Relaxed structures: Ta5Cr

A uniaxial stress strained Ta5Cr along [001]. Positive strain is tensile. The atoms and the rest of the lattice relaxed, so that the only stress is the imposed one.

Ta5Cr (C2/m), relaxed in r2SCAN+rVV10:
{"group": "C2/m", "cell": {"a": 10.258, "b": 3.19, "c": 6.506, "beta": 108.25}, "sites": [["Cr", "2c", 0, 0, 0.5], ["Ta", "2a", 0, 0, 0], ["Ta", "4i", 0.1562, 0.5, 0.3419], ["Ta", "4i", 0.1628, 0.5, 0.8192]]}

Ta5Cr (C2/m), relaxed in HSEsol:
{"group": "C2/m", "cell": {"a": 10.242, "b": 3.146, "c": 6.542, "beta": 108.35}, "sites": [["Cr", "2c", 0, 0, 0.5], ["Ta", "2a", 0, 0, 0], ["Ta", "4i", 0.1532, 0.5, 0.3449], ["Ta", "4i", 0.1619, 0.5, 0.815]]}

Ta5Cr (C2/m), relaxed in HSE06:
{"group": "C2/m", "cell": {"a": 10.304, "b": 3.171, "c": 6.61, "beta": 108.45}, "sites": [["Cr", "2c", 0, 0, 0.5], ["Ta", "2a", 0, 0, 0], ["Ta", "4i", 0.1526, 0.5, 0.3458], ["Ta", "4i", 0.1623, 0.5, 0.8148]]}

Ta5Cr (C2/m), -2% uniaxial strain along [001], relaxed in r2SCAN:
{"group": "C2/m", "cell": {"a": 10.33, "b": 3.222, "c": 6.397, "beta": 107.79}, "sites": [["Cr", "2c", 0, 0, 0.5], ["Ta", "2a", 0, 0, 0], ["Ta", "4i", 0.1562, 0.5, 0.3407], ["Ta", "4i", 0.1624, 0.5, 0.8203]]}

Ta5Cr (C2/m), -2% uniaxial strain along [001], relaxed in PBEsol:
{"group": "C2/m", "cell": {"a": 10.241, "b": 3.212, "c": 6.327, "beta": 107.75}, "sites": [["Cr", "2c", 0, 0, 0.5], ["Ta", "2a", 0, 0, 0], ["Ta", "4i", 0.1576, 0.5, 0.3397], ["Ta", "4i", 0.1627, 0.5, 0.8216]]}

Ta5Cr (C2/m), -2% uniaxial strain along [001], relaxed in r2SCAN+rVV10:
{"group": "C2/m", "cell": {"a": 10.298, "b": 3.213, "c": 6.376, "beta": 107.79}, "sites": [["Cr", "2c", 0, 0, 0.5], ["Ta", "2a", 0, 0, 0], ["Ta", "4i", 0.1564, 0.5, 0.3406], ["Ta", "4i", 0.1625, 0.5, 0.8205]]}

Ta5Cr (C2/m), -2% uniaxial strain along [001], relaxed in HSEsol:
{"group": "C2/m", "cell": {"a": 10.258, "b": 3.173, "c": 6.412, "beta": 107.75}, "sites": [["Cr", "2c", 0, 0, 0.5], ["Ta", "2a", 0, 0, 0], ["Ta", "4i", 0.1531, 0.5, 0.3432], ["Ta", "4i", 0.1618, 0.5, 0.8175]]}

Ta5Cr (C2/m), -2% uniaxial strain along [001], relaxed in HSE06:
{"group": "C2/m", "cell": {"a": 10.341, "b": 3.192, "c": 6.477, "beta": 107.85}, "sites": [["Cr", "2c", 0, 0, 0.5], ["Ta", "2a", 0, 0, 0], ["Ta", "4i", 0.1526, 0.5, 0.3439], ["Ta", "4i", 0.1619, 0.5, 0.8169]]}

Ta5Cr (C2/m), -1% uniaxial strain along [001], relaxed in r2SCAN:
{"group": "C2/m", "cell": {"a": 10.31, "b": 3.209, "c": 6.463, "beta": 108.03}, "sites": [["Cr", "2c", 0, 0, 0.5], ["Ta", "2a", 0, 0, 0], ["Ta", "4i", 0.1561, 0.5, 0.3414], ["Ta", "4i", 0.1626, 0.5, 0.8197]]}

Ta5Cr (C2/m), -1% uniaxial strain along [001], relaxed in PBEsol:
{"group": "C2/m", "cell": {"a": 10.22, "b": 3.2, "c": 6.391, "beta": 107.97}, "sites": [["Cr", "2c", 0, 0, 0.5], ["Ta", "2a", 0, 0, 0], ["Ta", "4i", 0.1576, 0.5, 0.3402], ["Ta", "4i", 0.1628, 0.5, 0.8212]]}

Ta5Cr (C2/m), -1% uniaxial strain along [001], relaxed in r2SCAN+rVV10:
{"group": "C2/m", "cell": {"a": 10.279, "b": 3.201, "c": 6.441, "beta": 108.02}, "sites": [["Cr", "2c", 0, 0, 0.5], ["Ta", "2a", 0, 0, 0], ["Ta", "4i", 0.1563, 0.5, 0.3412], ["Ta", "4i", 0.1626, 0.5, 0.8199]]}

Ta5Cr (C2/m), -1% uniaxial strain along [001], relaxed in HSEsol:
{"group": "C2/m", "cell": {"a": 10.254, "b": 3.158, "c": 6.477, "beta": 108.05}, "sites": [["Cr", "2c", 0, 0, 0.5], ["Ta", "2a", 0, 0, 0], ["Ta", "4i", 0.1532, 0.5, 0.344], ["Ta", "4i", 0.1618, 0.5, 0.8162]]}

Ta5Cr (C2/m), -1% uniaxial strain along [001], relaxed in HSE06:
{"group": "C2/m", "cell": {"a": 10.329, "b": 3.18, "c": 6.543, "beta": 108.16}, "sites": [["Cr", "2c", 0, 0, 0.5], ["Ta", "2a", 0, 0, 0], ["Ta", "4i", 0.1526, 0.5, 0.3448], ["Ta", "4i", 0.162, 0.5, 0.8157]]}

Ta5Cr (C2/m), +1% uniaxial strain along [001], relaxed in r2SCAN:
{"group": "C2/m", "cell": {"a": 10.269, "b": 3.187, "c": 6.593, "beta": 108.49}, "sites": [["Cr", "2c", 0, 0, 0.5], ["Ta", "2a", 0, 0, 0], ["Ta", "4i", 0.1559, 0.5, 0.3427], ["Ta", "4i", 0.1629, 0.5, 0.8183]]}

Ta5Cr (C2/m), +1% uniaxial strain along [001], relaxed in PBEsol:
{"group": "C2/m", "cell": {"a": 10.183, "b": 3.177, "c": 6.52, "beta": 108.46}, "sites": [["Cr", "2c", 0, 0, 0.5], ["Ta", "2a", 0, 0, 0], ["Ta", "4i", 0.1576, 0.5, 0.3413], ["Ta", "4i", 0.163, 0.5, 0.82]]}

Ta5Cr (C2/m), +1% uniaxial strain along [001], relaxed in r2SCAN+rVV10:
{"group": "C2/m", "cell": {"a": 10.238, "b": 3.179, "c": 6.571, "beta": 108.48}, "sites": [["Cr", "2c", 0, 0, 0.5], ["Ta", "2a", 0, 0, 0], ["Ta", "4i", 0.1561, 0.5, 0.3426], ["Ta", "4i", 0.163, 0.5, 0.8185]]}

Ta5Cr (C2/m), +1% uniaxial strain along [001], relaxed in HSEsol:
{"group": "C2/m", "cell": {"a": 10.223, "b": 3.138, "c": 6.608, "beta": 108.67}, "sites": [["Cr", "2c", 0, 0, 0.5], ["Ta", "2a", 0, 0, 0], ["Ta", "4i", 0.1532, 0.5, 0.3458], ["Ta", "4i", 0.1621, 0.5, 0.814]]}

Ta5Cr (C2/m), +1% uniaxial strain along [001], relaxed in HSE06:
{"group": "C2/m", "cell": {"a": 10.285, "b": 3.163, "c": 6.675, "beta": 108.76}, "sites": [["Cr", "2c", 0, 0, 0.5], ["Ta", "2a", 0, 0, 0], ["Ta", "4i", 0.1526, 0.5, 0.3466], ["Ta", "4i", 0.1626, 0.5, 0.8139]]}

Ta5Cr (C2/m), +2% uniaxial strain along [001], relaxed in r2SCAN:
{"group": "C2/m", "cell": {"a": 10.248, "b": 3.177, "c": 6.658, "beta": 108.76}, "sites": [["Cr", "2c", 0, 0, 0.5], ["Ta", "2a", 0, 0, 0], ["Ta", "4i", 0.1558, 0.5, 0.3435], ["Ta", "4i", 0.1632, 0.5, 0.8175]]}

Ta5Cr (C2/m), +2% uniaxial strain along [001], relaxed in PBEsol:
{"group": "C2/m", "cell": {"a": 10.164, "b": 3.165, "c": 6.585, "beta": 108.69}, "sites": [["Cr", "2c", 0, 0, 0.5], ["Ta", "2a", 0, 0, 0], ["Ta", "4i", 0.1576, 0.5, 0.3419], ["Ta", "4i", 0.1632, 0.5, 0.8194]]}

Ta5Cr (C2/m), +2% uniaxial strain along [001], relaxed in r2SCAN+rVV10:
{"group": "C2/m", "cell": {"a": 10.216, "b": 3.169, "c": 6.636, "beta": 108.73}, "sites": [["Cr", "2c", 0, 0, 0.5], ["Ta", "2a", 0, 0, 0], ["Ta", "4i", 0.156, 0.5, 0.3433], ["Ta", "4i", 0.1632, 0.5, 0.8178]]}

Ta5Cr (C2/m), +2% uniaxial strain along [001], relaxed in HSEsol:
{"group": "C2/m", "cell": {"a": 10.202, "b": 3.131, "c": 6.673, "beta": 108.98}, "sites": [["Cr", "2c", 0, 0, 0.5], ["Ta", "2a", 0, 0, 0], ["Ta", "4i", 0.1531, 0.5, 0.3467], ["Ta", "4i", 0.1626, 0.5, 0.8132]]}

Ta5Cr (C2/m), +2% uniaxial strain along [001], relaxed in HSE06:
{"group": "C2/m", "cell": {"a": 10.264, "b": 3.154, "c": 6.741, "beta": 109.07}, "sites": [["Cr", "2c", 0, 0, 0.5], ["Ta", "2a", 0, 0, 0], ["Ta", "4i", 0.1525, 0.5, 0.3475], ["Ta", "4i", 0.1632, 0.5, 0.813]]}

Ta5Cr (C2/m), +2% uniaxial strain along [001], other dimensions held, relaxed in r2SCAN:
{"group": "C2/m", "cell": {"a": 10.309, "b": 3.198, "c": 6.658, "beta": 108.57}, "sites": [["Cr", "2c", 0, 0, 0.5], ["Ta", "2a", 0, 0, 0], ["Ta", "4i", 0.1556, 0.5, 0.3434], ["Ta", "4i", 0.163, 0.5, 0.8177]]}

Ta5Cr (C2/m), +2% uniaxial strain along [001], other dimensions held, relaxed in PBEsol:
{"group": "C2/m", "cell": {"a": 10.222, "b": 3.189, "c": 6.585, "beta": 108.57}, "sites": [["Cr", "2c", 0, 0, 0.5], ["Ta", "2a", 0, 0, 0], ["Ta", "4i", 0.1575, 0.5, 0.3418], ["Ta", "4i", 0.1631, 0.5, 0.8196]]}

Ta5Cr (C2/m), +2% uniaxial strain along [001], other dimensions held, relaxed in r2SCAN+rVV10:
{"group": "C2/m", "cell": {"a": 10.279, "b": 3.19, "c": 6.636, "beta": 108.59}, "sites": [["Cr", "2c", 0, 0, 0.5], ["Ta", "2a", 0, 0, 0], ["Ta", "4i", 0.1558, 0.5, 0.3432], ["Ta", "4i", 0.163, 0.5, 0.8179]]}

Ta5Cr (C2/m), +2% uniaxial strain along [001], other dimensions held, relaxed in HSEsol:
{"group": "C2/m", "cell": {"a": 10.266, "b": 3.145, "c": 6.673, "beta": 108.72}, "sites": [["Cr", "2c", 0, 0, 0.5], ["Ta", "2a", 0, 0, 0], ["Ta", "4i", 0.1529, 0.5, 0.3466], ["Ta", "4i", 0.1622, 0.5, 0.8133]]}

Ta5Cr (C2/m), +2% uniaxial strain along [001], other dimensions held, relaxed in HSE06:
{"group": "C2/m", "cell": {"a": 10.329, "b": 3.171, "c": 6.741, "beta": 108.82}, "sites": [["Cr", "2c", 0, 0, 0.5], ["Ta", "2a", 0, 0, 0], ["Ta", "4i", 0.1522, 0.5, 0.3474], ["Ta", "4i", 0.1628, 0.5, 0.8132]]}
